Computed properties of TiAu3In2 (P4/mmm)

This crystal was built from TiRh3In2 (P4/mmm) by replacing Rh by Au.

How was it computed?
The geometry is from PBEsol (our DFT code, 420 eV cutoff) under symmetry constraints. Single-point runs followed with the hybrid HSE06 (our DFT code).

Computing times, on virtual CPUs of a shared AMD EPYC server
Method | k-points | One run
PBEsol (our DFT code) | 12×12×4 | 81 s on 1 CPU
TM (VASP) | 12×12×4 | not given
r2SCAN (our DFT code) | 12×12×4 | 74 s on 1 CPU
HSE06 (our DFT code) | 10×10×3 | 64 s on 8 CPUs
HSE12s (our DFT code) | 10×10×3 | 1.9 min on 8 CPUs
One run is the wall time to compute the 6-atom cell from scratch, at fixed geometry with those k-points, plus any analysis of its bands, orbitals and charges, which differs between methods.

The plasma energy is the unscreened one, from the bands' slopes on the Fermi surface, which was sampled on a fine grid of its own, and not on the k-mesh. It is not the plasmon's energy, which is shifted by transitions between bands. Among metals that have been measured, Drude fits to optical data mostly come within 10% of such values for simple and noble metals. They are up to about 40% lower for transition metals and their compounds, and lower still for strongly correlated ones. The mean over directions is a root mean square. Spin-orbit coupling can matter with Au: in tests on metals with 5d elements, it lowered the plasma energy by 5% typically and 17% at most. HSE06 tends to make a metal's bands too wide and its moments too large, so a GGA is often nearer to measurement. Bulk TiAu3In2 was computed with parallel spins. At its relaxed geometry under PBEsol, one antiparallel start ends within 15 meV per magnetic atom, so the true order is left open.

What does the calculation predict?
Method | Formation energy (eV/atom) | Spin moment per atom (μB) | Volume per atom (Å³) | Drude plasma energy (mean over directions), in eV
PBEsol | −0.248 | 0.14 | 18.50 | 5.06
HSE06 | n/a | 0.16 | n/a | n/a

It has no band gap in PBEsol. It has none in HSE06 or HSE12s either.

What is known of its stability?
At 0 K, PBEsol finds no imaginary vibration at the zone centre, though the machine-learned potential MACE-MPA-0 finds a vibration that is very soft or unstable.

Where are the atoms?
data_TiAu3In2
_symmetry_space_group_name_H-M 'P4/mmm'
_symmetry_Int_Tables_number 123
_cell_length_a 3.183
_cell_length_b 3.183
_cell_length_c 10.959
_cell_angle_alpha 90
_cell_angle_beta 90
_cell_angle_gamma 90
loop_
_atom_site_label
_atom_site_fract_x
_atom_site_fract_y
_atom_site_fract_z
Ti1 0 0 0
Au1 0.5 0.5 0.5
Au2 0.5 0.5 0.1498
In1 0 0 0.3265